Magnetic moments of EuPt2Ge2 (P21/c)

The starting structure is Materials Project mp-607169.

Method
VASP relaxed the atoms and the lattice in PBE+U, with PBE PAW potentials (Ge_d, Eu, Pt), a 520 eV cutoff, Gaussian smearing of 0.1 eV, U = 6 eV on Eu f and 3×6×3 k-points along the computed cell's own vectors. The spins are collinear and spin–orbit coupling is left out, so no moment has an orbital part. An atom's moment is the part within a sphere round it, so the atoms' moments needn't add up to the cell's. In a test, a search of spin orders like the one below ended with antiparallel spins for three in four known antiferromagnets, and with parallel ones for seven in eight ferromagnets.

Computing times, on virtual CPUs of a shared server
Method | k-points | Work | Runs | Total CPU time
PBE+U (VASP) | 3×6×3 | 1 cell of 20 atoms, relaxed | 5 | 52 h
A total includes any relaxation, mostly from another method's geometry, and further runs for band edges, spin states, other properties or references, whose cells and meshes can differ.

The PBE+U formation energy is against the pure elements, each relaxed by the same method, and has no fitted corrections. In a test on known compounds, such values lay typically 0.05 eV per atom from measured enthalpies, and over 0.18 in one case of ten. It doesn't show whether the crystal is stable against other compounds.

Results
Net spin moment of the 20-atom cell: PBE+U gives 28.16 μB
Formation energy: PBE+U gives −0.809 eV/atom
Volume: PBE+U gives 20.00 Å³ per atom

In PBE+U the state given has parallel spins, and no gap or one of under 0.1 eV. Its spins started with sizes of 7 μB on Eu. The crystal was first relaxed from a start with parallel spins, and two other patterns of signs were then tried at that geometry. The first state is the one given. The nearest other had antiparallel spins that cancel, and lay within 1 meV per atom of Eu of it, above or below. So small a difference leaves the true order open. The relaxation kept the symmetry of the atoms and their starting spins. Any distortions of under 0.02 Å were then averaged out.

Structure
The crystal is monoclinic, P21/c (No. 14), with a = 9.945 Å, b = 4.500 Å, c = 8.941 Å, β = 91.4°. These and the sites are of the conventional cell, and the computed one has 20 atoms.

Element | Site | Position | Spin moment in PBE+U (μB)
Ge | 4e | 0.0004, 0.2635, 0.3741 | −0.01
Ge | 4e | 0.6173, 0.3124, 0.1084 | 0.00
Eu | 4e | 0.2448, 0.2582, 0.1302 | 6.71
Pt | 4e | 0.5011, 0.3244, 0.3594 | −0.01
Pt | 4e | 0.8738, 0.2627, 0.1207 | −0.02